Relaxed structures: Ga2Se3

One point defect at a time was put into Ga2Se3: Ga vacancy; Se vacancy (3-fold site); Se interstitial. The perfect cell has 45 atoms. Its lattice was held, and the atoms relaxed.

A neutral Ga vacancy in Ga2Se3 (Imm2), 45-atom cell, spin-polarized, relaxed in r2SCAN:
44
Lattice="-11.5709 0 0 0 11.6542 0 -5.7855 -5.8271 -8.4467" pbc="T T T"
Ga -13.394 -3.994 -8.393
Ga -9.748 -3.994 -8.393
Ga -5.785 -3.941 -8.398
Se -15.199 -0.058 -6.999
Se -7.943 -0.058 -6.999
Se -11.571 -0.004 -7.018
Se -15.399 -3.954 -6.935
Se -7.743 -3.954 -6.935
Se -11.571 -3.597 -6.926
Se -15.416 3.94 -6.936
Se -7.726 3.94 -6.936
Se -11.571 4.032 -6.928
Ga -15.394 1.861 -5.652
Ga -11.571 1.924 -5.663
Ga -7.748 1.861 -5.652
Ga -15.305 -1.939 -5.518
Ga -7.836 -1.939 -5.518
Se -5.785 1.846 -4.164
Se -5.785 5.832 -4.236
Se -13.464 5.853 -4.201
Se -9.678 5.853 -4.201
Se -13.431 -1.883 -4.092
Se -9.711 -1.883 -4.092
Se -5.785 -1.888 -4.137
Se -13.476 1.888 -4.113
Se -9.666 1.888 -4.113
Ga -5.785 3.928 -2.844
Ga -13.492 3.959 -2.81
Ga -9.65 3.959 -2.81
Ga -5.785 7.723 -2.809
Ga -9.634 7.797 -2.826
Ga -1.937 7.797 -2.826
Se -11.571 0.011 -1.39
Se -7.74 -0.015 -1.431
Se -3.831 -0.015 -1.431
Se -7.708 3.9 -1.334
Se -3.863 3.9 -1.334
Se -11.571 3.957 -1.273
Se -7.691 7.647 -1.258
Se -3.88 7.647 -1.258
Se -11.571 7.677 -1.273
Ga -11.571 9.749 -0.016
Ga -7.7 9.751 -0.027
Ga -3.871 9.751 -0.027

A neutral Ga vacancy in Ga2Se3 (Imm2), 45-atom cell, spin-polarized, relaxed in PBEsol:
44
Lattice="-11.4946 0 0 0 11.5176 0 -5.7473 -5.7588 -8.3009" pbc="T T T"
Ga -13.297 -3.961 -8.257
Ga -9.692 -3.961 -8.257
Ga -5.747 -3.894 -8.26
Se -11.495 -0.075 -6.865
Se -14.954 -0.049 -6.936
Se -8.035 -0.049 -6.936
Se -15.293 -3.967 -6.783
Se -7.696 -3.967 -6.783
Se -11.495 -3.567 -6.757
Se -15.304 3.956 -6.78
Se -11.495 4.04 -6.772
Se -7.685 3.956 -6.78
Ga -15.27 1.849 -5.554
Ga -7.72 1.849 -5.554
Ga -11.495 1.886 -5.576
Ga -15.182 -1.919 -5.438
Ga -7.807 -1.919 -5.438
Se -13.337 5.79 -4.186
Se -9.653 5.79 -4.186
Se -5.747 5.76 -4.245
Se -5.747 -1.797 -4.065
Se -5.747 1.758 -4.079
Se -13.298 -1.823 -4.014
Se -9.691 -1.823 -4.014
Se -13.378 1.821 -3.987
Se -9.611 1.821 -3.987
Ga -13.398 3.922 -2.755
Ga -9.592 3.922 -2.755
Ga -5.747 3.879 -2.815
Ga -5.747 7.634 -2.791
Ga -9.579 7.703 -2.765
Ga -1.915 7.703 -2.765
Se -7.701 -0.017 -1.482
Se -3.793 -0.017 -1.482
Se -11.495 0.013 -1.431
Se -7.648 3.904 -1.277
Se -3.847 3.904 -1.277
Se -11.495 3.978 -1.191
Se -11.495 7.532 -1.191
Se -7.633 7.507 -1.218
Se -3.862 7.507 -1.218
Ga -11.495 9.644 -0.009
Ga -7.641 9.639 -0.037
Ga -3.854 9.639 -0.037

A neutral Se vacancy (3-fold site) in Ga2Se3 (Imm2), 45-atom cell, relaxed in r2SCAN:
44
Lattice="-11.5709 0 0 0 11.6542 0 -5.7855 -5.8271 -8.4467" pbc="T T T"
Ga -13.498 4.002 -8.369
Ga -9.644 4.002 -8.369
Ga -13.394 -3.772 -8.237
Ga -9.748 -3.772 -8.237
Se -11.571 -0.089 -7.15
Se -15.446 0.017 -7.034
Se -7.696 0.017 -7.034
Se -15.437 -3.922 -6.876
Se -7.705 -3.922 -6.876
Se -11.571 3.85 -6.851
Se -15.452 3.957 -6.889
Se -7.69 3.957 -6.889
Ga -11.571 -2.308 -6.218
Ga -7.702 -1.837 -5.602
Ga -3.868 -1.837 -5.602
Ga -11.571 1.693 -5.628
Ga -7.709 1.866 -5.612
Ga -3.861 1.866 -5.612
Se -13.349 -2.008 -4.348
Se -9.793 -2.008 -4.348
Se -13.506 5.782 -4.229
Se -9.636 5.782 -4.229
Se -5.785 5.899 -4.2
Se -5.785 -1.798 -4.054
Se -13.508 1.8 -4.082
Se -9.633 1.8 -4.082
Se -5.785 1.924 -4.072
Ga -13.489 7.706 -2.883
Ga -9.653 7.706 -2.883
Ga -13.488 3.907 -2.827
Ga -9.654 3.907 -2.827
Ga -5.785 4.021 -2.801
Ga -5.785 7.767 -2.79
Se -11.571 -0.043 -1.415
Se -11.571 3.918 -1.284
Se -7.723 4.018 -1.281
Se -3.848 4.018 -1.281
Se -11.571 7.682 -1.328
Se -7.747 7.809 -1.311
Se -3.824 7.809 -1.311
Se -7.598 0.165 -1.18
Se -3.973 0.165 -1.18
Ga -11.571 1.833 -0.014
Ga -11.571 9.739 -0.008

A neutral Se vacancy (3-fold site) in Ga2Se3 (Imm2), 45-atom cell, relaxed in PBEsol:
44
Lattice="-11.4946 0 0 0 11.5176 0 -5.7473 -5.7588 -8.3009" pbc="T T T"
Ga -13.408 3.968 -8.225
Ga -9.581 3.968 -8.225
Ga -13.274 -3.699 -8.045
Ga -9.715 -3.699 -8.045
Se -11.495 -0.098 -7.1
Se -15.345 0.013 -6.982
Se -7.644 0.013 -6.982
Se -15.337 -3.934 -6.715
Se -7.652 -3.934 -6.715
Se -11.495 3.845 -6.684
Se -15.353 3.965 -6.73
Se -7.636 3.965 -6.73
Ga -11.495 -2.315 -6.153
Ga -7.645 -1.816 -5.511
Ga -3.85 -1.816 -5.511
Ga -11.495 1.657 -5.533
Ga -7.66 1.841 -5.522
Ga -3.834 1.841 -5.522
Se -13.236 -1.948 -4.273
Se -9.754 -1.948 -4.273
Se -13.414 5.702 -4.226
Se -9.575 5.702 -4.226
Se -5.747 5.842 -4.198
Se -13.422 1.707 -3.973
Se -9.567 1.707 -3.973
Se -5.747 1.852 -3.966
Se -5.747 -1.71 -3.939
Ga -13.401 3.847 -2.785
Ga -9.588 3.847 -2.785
Ga -5.747 3.982 -2.759
Ga -13.397 7.608 -2.844
Ga -9.593 7.608 -2.844
Ga -5.747 7.684 -2.746
Se -11.495 -0.053 -1.455
Se -11.495 7.525 -1.271
Se -7.7 7.673 -1.254
Se -3.795 7.673 -1.254
Se -7.528 0.199 -1.19
Se -3.967 0.199 -1.19
Se -11.495 3.916 -1.23
Se -7.678 4.034 -1.231
Se -3.817 4.034 -1.231
Ga -11.495 1.803 -0.015
Ga -11.495 9.614 -0.01

A neutral Se interstitial in Ga2Se3 (Imm2), 45-atom cell, relaxed in r2SCAN:
46
Lattice="-11.5709 0 0 0 11.6542 0 -5.7855 -5.8271 -8.4467" pbc="T T T"
Ga -9.638 -3.922 -8.307
Ga -5.788 -3.923 -8.308
Ga -9.638 3.909 -8.307
Ga -5.788 3.91 -8.308
Se -15.417 -0.007 -7.009
Se -11.58 -0.007 -7.008
Se -7.714 -0.007 -6.99
Se -15.394 -3.95 -6.859
Se -11.604 -3.95 -6.858
Se -15.394 3.937 -6.859
Se -11.604 3.937 -6.858
Se -7.713 -3.936 -6.794
Se -7.713 3.923 -6.794
Ga -11.583 -1.877 -5.609
Ga -3.844 -1.877 -5.61
Ga -7.714 -1.847 -5.558
Ga -7.714 1.834 -5.558
Ga -11.583 1.863 -5.609
Ga -3.844 1.864 -5.61
Se -13.498 5.82 -4.159
Se -9.66 5.82 -4.171
Se -5.764 5.82 -4.171
Se -13.499 -1.88 -4.058
Se -9.667 -1.89 -4.076
Se -5.76 -1.89 -4.077
Se -13.499 1.867 -4.058
Se -9.667 1.877 -4.076
Se -5.76 1.877 -4.077
Ga -9.644 3.945 -2.776
Ga -5.782 3.946 -2.777
Ga -1.928 3.943 -2.764
Ga -9.644 7.695 -2.776
Ga -5.782 7.695 -2.777
Ga -1.928 7.697 -2.764
Se -11.862 -0.007 -1.252
Se -9.02 -0.007 -1.337
Se -6.4 -0.007 -1.338
Se -3.57 -0.007 -1.252
Se -7.713 3.888 -1.259
Se -7.713 7.753 -1.259
Se -11.569 3.932 -1.231
Se -3.858 3.932 -1.232
Se -11.569 7.708 -1.231
Se -3.858 7.708 -1.232
Ga -7.712 1.735 -0.1
Ga -7.712 9.906 -0.1

A neutral Se interstitial in Ga2Se3 (Imm2), 45-atom cell, relaxed in PBEsol:
46
Lattice="-11.4946 0 0 0 11.5176 0 -5.7473 -5.7588 -8.3009" pbc="T T T"
Ga -9.576 -3.871 -8.165
Ga -5.748 -3.875 -8.168
Ga -9.576 3.858 -8.165
Ga -5.748 3.861 -8.168
Se -15.313 -0.007 -6.958
Se -11.506 -0.007 -6.956
Se -7.663 -0.007 -6.944
Se -15.293 -3.96 -6.7
Se -11.526 -3.96 -6.697
Se -15.293 3.947 -6.7
Se -11.526 3.947 -6.697
Se -7.662 -3.949 -6.637
Se -7.662 3.936 -6.637
Ga -11.501 -1.853 -5.518
Ga -3.825 -1.854 -5.521
Ga -7.664 -1.822 -5.473
Ga -11.501 1.84 -5.518
Ga -7.664 1.809 -5.473
Ga -3.825 1.841 -5.521
Se -13.409 5.752 -4.158
Se -9.605 5.752 -4.168
Se -5.716 5.752 -4.17
Se -13.411 -1.804 -3.958
Se -9.602 -1.807 -3.971
Se -5.724 -1.808 -3.973
Se -13.411 1.791 -3.958
Se -9.602 1.794 -3.971
Se -5.724 1.795 -3.973
Ga -9.577 3.898 -2.735
Ga -5.749 3.898 -2.737
Ga -1.915 3.897 -2.726
Ga -9.577 7.606 -2.735
Ga -5.749 7.606 -2.737
Ga -1.915 7.608 -2.726
Se -11.81 -0.007 -1.297
Se -8.995 -0.007 -1.32
Se -6.319 -0.007 -1.322
Se -3.526 -0.007 -1.296
Se -11.492 3.945 -1.177
Se -7.662 3.9 -1.197
Se -3.834 3.945 -1.178
Se -11.492 7.56 -1.177
Se -7.662 7.605 -1.197
Se -3.834 7.56 -1.178
Ga -7.659 1.719 -0.09
Ga -7.659 9.785 -0.09
